Relaxed structures: TiFeCoSn

One point defect at a time was put into TiFeCoSn: Fe-on-Ti antisite; Ti-on-Fe antisite; Sn-on-Co antisite. The perfect cell has 32 atoms. Its lattice was held, and the atoms relaxed.

TiFeCoSn (F-43m), spin-polarized, relaxed in PBEsol:
{"group": "F-43m", "cell": {"a": 5.985}, "sites": [["Co", "4c", 0.25, 0.25, 0.25], ["Fe", "4d", 0.25, 0.25, 0.75], ["Sn", "4b", 0, 0, 0.5], ["Ti", "4a", 0, 0, 0]]}

A neutral Fe-on-Ti antisite in TiFeCoSn (F-43m), 32-atom cell, spin-polarized, relaxed in PBEsol:
{"group": "F-43m", "cell": {"a": 11.969}, "sites": [["Co", "16e", 0.1237, 0.1237, 0.3763], ["Co", "16e", 0.1254, 0.1254, 0.8746], ["Fe", "4a", 0, 0, 0], ["Fe", "16e", 0.1236, 0.1236, 0.1236], ["Fe", "16e", 0.1244, 0.1244, 0.6244], ["Sn", "4c", 0.25, 0.25, 0.25], ["Sn", "4d", 0.25, 0.25, 0.75], ["Sn", "24f", 0, 0, 0.2489], ["Ti", "4b", 0, 0, 0.5], ["Ti", "24g", 0.0004, 0.25, 0.75]]}

A neutral Ti-on-Fe antisite in TiFeCoSn (F-43m), 32-atom cell, spin-polarized, relaxed in PBEsol (doubtful):
{"group": "F-43m", "cell": {"a": 11.969}, "sites": [["Co", "4a", 0, 0, 0], ["Co", "4b", 0, 0, 0.5], ["Co", "24g", 0.0011, 0.25, 0.75], ["Fe", "4c", 0.25, 0.25, 0.25], ["Fe", "24f", 0, 0, 0.2508], ["Sn", "16e", 0.1217, 0.1217, 0.8783], ["Sn", "16e", 0.1257, 0.1257, 0.3743], ["Ti", "4d", 0.25, 0.25, 0.75], ["Ti", "16e", 0.1211, 0.1211, 0.6211], ["Ti", "16e", 0.1255, 0.1255, 0.1255]]}

A neutral Sn-on-Co antisite in TiFeCoSn (F-43m), 32-atom cell, spin-polarized, relaxed in PBEsol:
{"group": "F-43m", "cell": {"a": 11.969}, "sites": [["Co", "4b", 0, 0, 0.5], ["Co", "24g", 0.0021, 0.25, 0.25], ["Fe", "4c", 0.25, 0.25, 0.25], ["Fe", "4d", 0.25, 0.25, 0.75], ["Fe", "24f", 0, 0, 0.2473], ["Sn", "4a", 0, 0, 0], ["Sn", "16e", 0.1239, 0.1239, 0.3761], ["Sn", "16e", 0.1322, 0.1322, 0.8678], ["Ti", "16e", 0.1233, 0.1233, 0.6233], ["Ti", "16e", 0.1302, 0.1302, 0.1302]]}
